Trigonal TaTiC from first principles

TaTiC was derived from TaNbC (P31m; itself made from Ta2N by substitution) by replacing Nb by Ti.

We optimised the atoms and lattice with plane-wave r2SCAN in our DFT code, keeping the symmetry. For comparison we relaxed it with the hybrid HSE06 (our DFT code).

Computing times, on virtual CPUs of a shared AMD EPYC server
Method | k-points | One run
r2SCAN (our DFT code) | 7×7×6 | 59 s on 1 CPU
r2SCAN+SOC (our DFT code) | 7×7×6 | 1.9 min on 1 CPU
HSE06 (our DFT code) | 7×7×6 | 89 s on 4 CPUs
PBEsol+DMFT (w2dynamics) | 8×8×8 | not given
One run is the wall time to compute the 9-atom cell from scratch, at fixed geometry with those k-points, plus any analysis of its bands, orbitals and charges, which differs between methods. DMFT's k-points and times are for primitive cells, which can have fewer atoms, and one run covers its bands and all the iterations of its loop.

The formation energy's elemental references include diamond-cubic C. The resistivity is only the part that phonons cause in a perfect, ordered crystal, by the Boltzmann equation with harmonic phonons and no thermal expansion. In tests, half of 74 compounds measured 1.1 to 2 times r2SCAN's value, or 1.2 to 2.1 times PBEsol's, in part from their defects. A quarter measured more, carbides often several times as much, and a few about a third less than was computed. Spin-orbit coupling is left out, and can matter with Ta: in tests with Ta, W, Re, Ir and Pt, leaving it out put the resistivity 4 to 36% low. With a mean free path under about 3 nm a real metal's resistivity begins to saturate. That is left out, and may be why PBEsol puts titanium's and vanadium's about 25% high. Vanadium's is 60% high in r2SCAN, which makes its coupling too strong. The mean over directions is the inverse of the mean conductivity, and is near a polycrystal's value. HSE06 tends to make a metal's bands too wide and its moments too large, so a GGA is often nearer to measurement.

The crystal is trigonal (P31m). Its primitive cell in POSCAR format:
TaTiC
1.0
5.3258 0 0
-2.6629 4.6123 0
0 0 4.9047
C Ti Ta
3 3 3
Direct
0.6667 0.3333 0.4926
0.3333 0.6667 0.4926
0 0 0.0102
0.3366 0.3366 0.253
0 0.6634 0.253
0.6634 0 0.253
0.6659 0.6659 0.7486
0 0.3341 0.7486
0.3341 0 0.7486

Property | Method and value
Formation energy (eV/atom) | r2SCAN gives −0.681, HSE06 gives −0.693
Volume per atom (Å³) | r2SCAN gives 13.39, HSE06 gives 13.25
Resistivity from phonons at 300 K (mean over directions), in μΩ cm | r2SCAN gives 106.8

It has no band gap in r2SCAN, and the states at the Fermi level are mainly Ti d and Ta d. It has none in HSE06 either. GAM in the program VASP disagrees on the formation energy, giving −0.196 eV/atom. Dynamical mean-field theory (PBEsol+DMFT in w2dynamics; U = 3.7 eV and J = 0.57 eV on Ti d) describes the paramagnet at 600 K. Such results depend on U and J. The paramagnet is a Fermi liquid. It has a mass enhancement of 1.1 and no large unscreened d moment.

At 0 K, r2SCAN finds no imaginary vibration in a supercell of 108 atoms.